Relaxed structures: MnCo2Ni9

In MnCo2Ni9, every Ni atom was replaced by Fe, Pd or Pt. Each began in the structure of MnCo2Ni9, and the atoms and the lattice relaxed within its symmetry.

MnCo2Ni9 (P4/mmm), spin-polarized, relaxed in r2SCAN:
{"group": "P4/mmm", "cell": {"a": 3.491, "c": 10.64}, "sites": [["Co", "2g", 0, 0, 0.334], ["Mn", "1a", 0, 0, 0], ["Ni", "1c", 0.5, 0.5, 0], ["Ni", "2e", 0, 0.5, 0.5], ["Ni", "2h", 0.5, 0.5, 0.3354], ["Ni", "4i", 0, 0.5, 0.1712]]}

MnCo2Ni9 (P4/mmm), spin-polarized, relaxed in HSE06:
{"group": "P4/mmm", "cell": {"a": 3.497, "c": 11.12}, "sites": [["Co", "2g", 0, 0, 0.3318], ["Mn", "1a", 0, 0, 0], ["Ni", "1c", 0.5, 0.5, 0], ["Ni", "2e", 0, 0.5, 0.5], ["Ni", "2h", 0.5, 0.5, 0.331], ["Ni", "4i", 0, 0.5, 0.1675]]}

MnCo2Ni9 (P4/mmm), spin-polarized, relaxed in HSE03:
{"group": "P4/mmm", "cell": {"a": 3.502, "c": 11.08}, "sites": [["Co", "2g", 0, 0, 0.3324], ["Mn", "1a", 0, 0, 0], ["Ni", "1c", 0.5, 0.5, 0], ["Ni", "2e", 0, 0.5, 0.5], ["Ni", "2h", 0.5, 0.5, 0.3325], ["Ni", "4i", 0, 0.5, 0.1678]]}

MnCo2Fe9 (P4/mmm), spin-polarized, relaxed in r2SCAN (doubtful):
{"group": "P4/mmm", "cell": {"a": 3.467, "c": 12.039}, "sites": [["Co", "2g", 0, 0, 0.3361], ["Fe", "1c", 0.5, 0.5, 0], ["Fe", "2e", 0, 0.5, 0.5], ["Fe", "2h", 0.5, 0.5, 0.3338], ["Fe", "4i", 0, 0.5, 0.1682], ["Mn", "1a", 0, 0, 0]]}

MnCo2Pd9 (P4/mmm), spin-polarized, relaxed in r2SCAN:
{"group": "P4/mmm", "cell": {"a": 3.843, "c": 11.736}, "sites": [["Co", "2g", 0, 0, 0.334], ["Mn", "1a", 0, 0, 0], ["Pd", "1c", 0.5, 0.5, 0], ["Pd", "2e", 0, 0.5, 0.5], ["Pd", "2h", 0.5, 0.5, 0.3348], ["Pd", "4i", 0, 0.5, 0.1701]]}

MnCo2Pd9 (P4/mmm), spin-polarized, relaxed in HSE06:
{"group": "P4/mmm", "cell": {"a": 3.873, "c": 11.822}, "sites": [["Co", "2g", 0, 0, 0.3342], ["Mn", "1a", 0, 0, 0], ["Pd", "1c", 0.5, 0.5, 0], ["Pd", "2e", 0, 0.5, 0.5], ["Pd", "2h", 0.5, 0.5, 0.3346], ["Pd", "4i", 0, 0.5, 0.1694]]}

MnCo2Pd9 (P4/mmm), spin-polarized, relaxed in HSE03:
{"group": "P4/mmm", "cell": {"a": 3.875, "c": 11.826}, "sites": [["Co", "2g", 0, 0, 0.3343], ["Mn", "1a", 0, 0, 0], ["Pd", "1c", 0.5, 0.5, 0], ["Pd", "2e", 0, 0.5, 0.5], ["Pd", "2h", 0.5, 0.5, 0.3345], ["Pd", "4i", 0, 0.5, 0.1693]]}

MnCo2Pt9 (P4/mmm), spin-polarized, relaxed in HSE06:
{"group": "P4/mmm", "cell": {"a": 3.889, "c": 11.711}, "sites": [["Co", "2g", 0, 0, 0.335], ["Mn", "1a", 0, 0, 0], ["Pt", "1c", 0.5, 0.5, 0], ["Pt", "2e", 0, 0.5, 0.5], ["Pt", "2h", 0.5, 0.5, 0.3347], ["Pt", "4i", 0, 0.5, 0.1691]]}

MnCo2Pt9 (P4/mmm), spin-polarized, relaxed in HSE03:
{"group": "P4/mmm", "cell": {"a": 3.891, "c": 11.715}, "sites": [["Co", "2g", 0, 0, 0.3349], ["Mn", "1a", 0, 0, 0], ["Pt", "1c", 0.5, 0.5, 0], ["Pt", "2e", 0, 0.5, 0.5], ["Pt", "2h", 0.5, 0.5, 0.3347], ["Pt", "4i", 0, 0.5, 0.1691]]}

MnCo2Pd9 (P4/mmm), held on the lattice of MnCo2Ni9, spin-polarized, relaxed in PBEsol:
{"group": "P4/mmm", "cell": {"a": 3.475, "c": 10.498}, "sites": [["Co", "2g", 0, 0, 0.3357], ["Mn", "1a", 0, 0, 0], ["Pd", "1c", 0.5, 0.5, 0], ["Pd", "2e", 0, 0.5, 0.5], ["Pd", "2h", 0.5, 0.5, 0.3342], ["Pd", "4i", 0, 0.5, 0.1684]]}

MnCo2Pd9 (P4/mmm), held on the lattice of MnCo2Ni9, spin-polarized, relaxed in r2SCAN:
{"group": "P4/mmm", "cell": {"a": 3.491, "c": 10.64}, "sites": [["Co", "2g", 0, 0, 0.3348], ["Mn", "1a", 0, 0, 0], ["Pd", "1c", 0.5, 0.5, 0], ["Pd", "2e", 0, 0.5, 0.5], ["Pd", "2h", 0.5, 0.5, 0.3346], ["Pd", "4i", 0, 0.5, 0.1691]]}

MnCo2Pd9 (P4/mmm), held on the lattice of MnCo2Ni9, spin-polarized, relaxed in HSE06 (doubtful):
{"group": "P4/mmm", "cell": {"a": 3.497, "c": 11.128}, "sites": [["Co", "2g", 0, 0, 0.3342], ["Mn", "1a", 0, 0, 0], ["Pd", "1c", 0.5, 0.5, 0], ["Pd", "2e", 0, 0.5, 0.5], ["Pd", "2h", 0.5, 0.5, 0.334], ["Pd", "4i", 0, 0.5, 0.1684]]}

MnCo2Pd9 (P4/mmm), held on the lattice of MnCo2Ni9, spin-polarized, relaxed in HSE03 (doubtful):
{"group": "P4/mmm", "cell": {"a": 3.501, "c": 11.096}, "sites": [["Co", "2g", 0, 0, 0.3342], ["Mn", "1a", 0, 0, 0], ["Pd", "1c", 0.5, 0.5, 0], ["Pd", "2e", 0, 0.5, 0.5], ["Pd", "2h", 0.5, 0.5, 0.3341], ["Pd", "4i", 0, 0.5, 0.1685]]}
